Computed properties of ZrTaSi2C4 (P1)

This crystal was modelled from TaSiC2 (Cm; itself made from SiC by substitution) by replacing 50% of the Ta by Zr in an ordered pattern.

Method
We optimised the atoms and lattice with plane-wave r2SCAN in VASP. For comparison we relaxed it with PBEsol (VASP) and the machine-learned potential SevenNet-l3i5.

Computing times, on virtual CPUs of a shared Intel Xeon server
Method | k-points | One run
r2SCAN (VASP) | 6×6×5 | not given
r2SCAN (GPAW) | 6×6×5 | 16 min on 8 CPUs
PBEsol (VASP) | 6×6×5 | not given
HSE06 (VASP) | 4×4×3 | not given
SevenNet-l3i5 | n/a | 1.6 s on 1 CPU
One run is the wall time to compute the 16-atom cell from scratch, at fixed geometry with those k-points, plus any analysis of its bands, orbitals and charges, which differs between methods.

The formation energy's elemental references include diamond-cubic C. The density of states is a broadened average over interpolated bands, and can be 20% or more from the value at the Fermi level itself.

Structure
The crystal is triclinic (P1). Its primitive cell in fractional coordinates:
a, b, c = 5.959, 5.972, 6.589 Å; α, β, γ = 106.15°, 106.17°, 62.8°
C 0.8344 0.083 0.2214
C 0.8349 0.0833 0.7382
C 0.4129 0.01 0.8542
C 0.395 0.0267 0.3573
C 0.2637 0.6411 0.9767
C 0.2271 0.6505 0.4684
C 0.8055 0.5617 0.0998
C 0.8132 0.5648 0.5859
Si 0.6042 0.9079 0.1265
Si 0.6077 0.9074 0.6304
Si 0.1855 0.833 0.2535
Si 0.1875 0.8288 0.7551
Ta 0.6319 0.3015 0.9841
Ta 0.0338 0.4028 0.3591
Zr 0.6125 0.3078 0.4794
Zr 0.0504 0.3896 0.8597

Properties
Property | r2SCAN | PBEsol | SevenNet-l3i5
Formation energy (eV/atom) | −0.138 | −0.038 | −0.137
Volume per atom (Å³) | 12.32 | 12.15 | 12.60
Density of states within 0.4 eV of E_F (states/eV per atom) | 0.24 | 0.25 | n/a

It has no band gap in r2SCAN, and the states at the Fermi level are mainly Ta d and Zr d.

Stability
At 0 K, SevenNet-l3i5 finds no imaginary vibration at the zone centre. Its r2SCAN energy of mixing from TaSiC2 and ZrSiC2 in the Cm structure is −9 meV/atom.